Crystal record: Ti3CuAg2Al9 (R3)

This crystal was modelled from TiCuAl3 (P3m1; itself made from Cu2Al3 by substitution) by replacing 66.7% of the Cu by Ag in an ordered pattern.

How was it computed?
r2SCAN: meta-GGA DFT (VASP), gave the structure
MACE-MPA-0: machine-learned potential, relaxed for itself

Computing times, on virtual CPUs of a shared Intel Xeon server
Method | k-points | One run
r2SCAN (VASP) | 6×6×6 | not given
r2SCAN (GPAW) | 6×6×6 | 9.5 min on 8 CPUs
MACE-MPA-0 | n/a | under 1 s on 1 CPU
One run is the wall time to compute the 15-atom cell from scratch, at fixed geometry with those k-points, plus any analysis of its bands, orbitals and charges, which differs between methods.

The density of states is a broadened average over interpolated bands, and can be 20% or more from the value at the Fermi level itself. The k-mesh alone can make changes of about 3% in the density of states, so its trend here is hardly resolved.

Where are the atoms?
The crystal is trigonal (R3). Its primitive cell in POSCAR format:
Ti3CuAg2Al9
1.0
2.1399 3.7064 -5.5139
2.1399 -3.7064 -5.5139
-4.2798 0 -5.5139
Al Ti Ag Cu
9 3 2 1
Direct
0.0261 0.004 0.0126
0.3459 0.3595 0.3373
0.6706 0.6792 0.6928
0.212 0.5453 0.8787
0.5327 0.8661 0.1994
0.8725 0.2058 0.5392
0.1281 0.7862 0.4446
0.4529 0.1113 0.7947
0.778 0.4614 0.1195
0.2836 0.9539 0.6073
0.6205 0.2739 0.9503
0.9406 0.6169 0.2872
0.0505 0.3838 0.7171
0.7127 0.0461 0.3794
0.3733 0.7066 0.0399

What is known of its stability?
At 0 K, MACE-MPA-0 finds it unstable, with imaginary vibration at the zone centre (down to 72i cm⁻¹). Its r2SCAN energy of mixing from TiCuAl3 and TiAgAl3 in the P3m1 structure is +3 meV/atom.

What does the calculation predict?
Method | Formation energy (eV/atom) | Volume per atom (Å³) | Density of states within 0.4 eV of E_F (states/eV per atom)
r2SCAN | −0.059 | 17.49 | 0.56
MACE-MPA-0 | −0.049 | 17.61 | n/a

It has no band gap in r2SCAN, and the states at the Fermi level are mainly Ti d. The force field EAM disagrees on the volume per atom, giving 19.27 Å³.